Relaxed structures: CuAlO2

Hydrostatic pressure was applied to CuAlO2. The atoms and the lattice relaxed at each pressure.

CuAlO2 (P63/mmc), relaxed in WC (GPAW):
{"group": "P6_3/mmc", "cell": {"a": 2.858, "c": 11.337}, "sites": [["Al", "2a", 0, 0, 0], ["Cu", "2c", "1/3", "2/3", 0.25], ["O", "4f", "1/3", "2/3", 0.0854]]}

CuAlO2 (P63/mmc), at 4 GPa, relaxed in r2SCAN (VASP):
{"group": "P6_3/mmc", "cell": {"a": 2.818, "c": 11.273}, "sites": [["Al", "2a", 0, 0, 0], ["Cu", "2c", "1/3", "2/3", 0.25], ["O", "4f", "1/3", "2/3", 0.0853]]}

CuAlO2 (P63/mmc), at 8 GPa, relaxed in r2SCAN (VASP):
{"group": "P6_3/mmc", "cell": {"a": 2.796, "c": 11.235}, "sites": [["Al", "2a", 0, 0, 0], ["Cu", "2c", "1/3", "2/3", 0.25], ["O", "4f", "1/3", "2/3", 0.0856]]}

CuAlO2 (P63/mmc), at 12 GPa, relaxed in r2SCAN (VASP):
{"group": "P6_3/mmc", "cell": {"a": 2.775, "c": 11.2}, "sites": [["Al", "2a", 0, 0, 0], ["Cu", "2c", "1/3", "2/3", 0.25], ["O", "4f", "1/3", "2/3", 0.0859]]}

CuAlO2 (P63/mmc), at 12 GPa, relaxed in WC (GPAW):
{"group": "P6_3/mmc", "cell": {"a": 2.786, "c": 11.227}, "sites": [["Al", "2a", 0, 0, 0], ["Cu", "2c", "1/3", "2/3", 0.25], ["O", "4f", "1/3", "2/3", 0.0863]]}
